Hf2TiSnSe8 (C2/m)

Hf2TiSnSe8 was modelled from HfSnSe4 (P-3m1; itself made from SnSe2 by substitution) by replacing 50% of the Sn by Ti in an ordered pattern.

Our DFT code relaxed the cell in r2SCAN+D3(BJ), with our DFT code's soft PAW datasets, plane waves to 500 eV, Gaussian smearing of 0.1 eV. A copy was also relaxed with the hybrid HSE06+D3(BJ) (our DFT code), rVV10 (our DFT code) and optPBE-vdW (VASP).

Computing times, on virtual CPUs of a shared AMD EPYC server
Method | k-points | One run
r2SCAN+D3(BJ) (our DFT code) | 8×8×8 | 4.5 min on 6 CPUs
rVV10 (our DFT code) | 8×8×8 | 3.3 min on 2 CPUs
optPBE-vdW (VASP) | 8×8×8 | not given
r2SCAN (our DFT code) | 8×8×8 | 2.4 min on 4 CPUs
HSE06+D3(BJ) (our DFT code) | 8×8×8 | 2.4 min on 16 CPUs
One run is the wall time to compute the 12-atom cell from scratch, at fixed geometry with those k-points, plus any analysis of its bands, orbitals and charges, which differs between methods.

HSE06+D3(BJ) (our DFT code): In tests on layered crystals, this functional made a layer's own lattice about 1% too small, and put the layers about 3% too close. HSE06+D3(BJ) tends to make a metal's bands too wide and its moments too large, so a GGA is often nearer to measurement. optPBE-vdW is a nonlocal van der Waals functional whose exchange was fitted to molecular dimers. The density of states is a broadened average over interpolated bands, and can be 20% or more from the value at the Fermi level itself.

Property | r2SCAN+D3(BJ) | HSE06+D3(BJ) | rVV10 | optPBE-vdW
Formation energy (eV/atom) | −1.177 | −1.158 | −0.955 | −1.029
Volume per atom (Å³) | 24.76 | 23.23 | 25.48 | 26.09
Bulk modulus (GPa) | n/a | n/a | 35 | n/a
Density of states within 0.4 eV of E_F (states/eV per atom) | 0.19 | 0.10 | 0.26 | 0.25
Shear modulus (GPa) | n/a | n/a | 19 | n/a

It has no band gap in r2SCAN+D3(BJ), and the states at the Fermi level are mainly Se p. It has none in HSE06+D3(BJ) either.

At 0 K, r2SCAN+D3(BJ) finds it unstable, with imaginary vibration at the zone centre (down to 87i cm⁻¹).

The crystal is monoclinic (C2/m). Its primitive cell in extended XYZ format, in Å:
12
Lattice="-3.7189 0 0 0 6.5113 0.0196 1.8595 -3.2918 -12.2808" pbc="T T T"
Se 0 4.329 -7.681
Se -1.859 1.081 -7.698
Se -1.859 -1.209 -10.737
Se 0 2.233 -10.763
Se 0 4.429 -1.524
Se -1.859 0.987 -1.498
Se -1.859 -1.11 -4.581
Se 0 2.138 -4.563
Ti 0 0 0
Sn -1.859 3.256 0.01
Hf -1.859 3.235 -6.119
Hf 0 -0.016 -6.142